Relaxed structures: Sr2Ca

In Sr2Ca, every Ca atom was replaced by Sc or Y. Each began in the structure of Sr2Ca, and the atoms and the lattice relaxed within its symmetry.

Sr2Ca (I4/mmm), relaxed in PBEsol (our DFT code):
{"group": "I4/mmm", "cell": {"a": 4.103, "c": 17.086}, "sites": [["Ca", "2a", 0, 0, 0], ["Sr", "4e", 0, 0, 0.3387]]}

Sr2Ca (I4/mmm), relaxed in OFR2 (VASP):
{"group": "I4/mmm", "cell": {"a": 4.161, "c": 17.192}, "sites": [["Ca", "2a", 0, 0, 0], ["Sr", "4e", 0, 0, 0.3392]]}

Sr2Ca (I4/mmm), relaxed in rSCAN (VASP):
{"group": "I4/mmm", "cell": {"a": 4.229, "c": 17.489}, "sites": [["Ca", "2a", 0, 0, 0], ["Sr", "4e", 0, 0, 0.3393]]}

Sr2Sc (I4/mmm), relaxed in OFR2 (VASP):
{"group": "I4/mmm", "cell": {"a": 4.118, "c": 14.459}, "sites": [["Sc", "2a", 0, 0, 0], ["Sr", "4e", 0, 0, 0.3521]]}

Sr2Sc (I4/mmm), relaxed in rSCAN (VASP):
{"group": "I4/mmm", "cell": {"a": 4.173, "c": 14.572}, "sites": [["Sc", "2a", 0, 0, 0], ["Sr", "4e", 0, 0, 0.3531]]}

Sr2Sc (I4/mmm), relaxed in LDA (SIESTA):
{"group": "I4/mmm", "cell": {"a": 3.997, "c": 13.497}, "sites": [["Sc", "2a", 0, 0, 0], ["Sr", "4e", 0, 0, 0.3501]]}

Sr2Y (I4/mmm), relaxed in PBEsol (our DFT code):
{"group": "I4/mmm", "cell": {"a": 3.906, "c": 16.708}, "sites": [["Sr", "4e", 0, 0, 0.3447], ["Y", "2a", 0, 0, 0]]}

Sr2Y (I4/mmm), held on the lattice of Sr2Ca, relaxed in PBEsol (our DFT code):
{"group": "I4/mmm", "cell": {"a": 4.103, "c": 17.086}, "sites": [["Sr", "4e", 0, 0, 0.3491], ["Y", "2a", 0, 0, 0]]}

Sr2Y (I4/mmm), held on the lattice of Sr2Ca, relaxed in OFR2 (VASP):
{"group": "I4/mmm", "cell": {"a": 4.161, "c": 17.193}, "sites": [["Sr", "4e", 0, 0, 0.3488], ["Y", "2a", 0, 0, 0]]}

Sr2Y (I4/mmm), held on the lattice of Sr2Ca, relaxed in rSCAN (VASP):
{"group": "I4/mmm", "cell": {"a": 4.229, "c": 17.488}, "sites": [["Sr", "4e", 0, 0, 0.351], ["Y", "2a", 0, 0, 0]]}
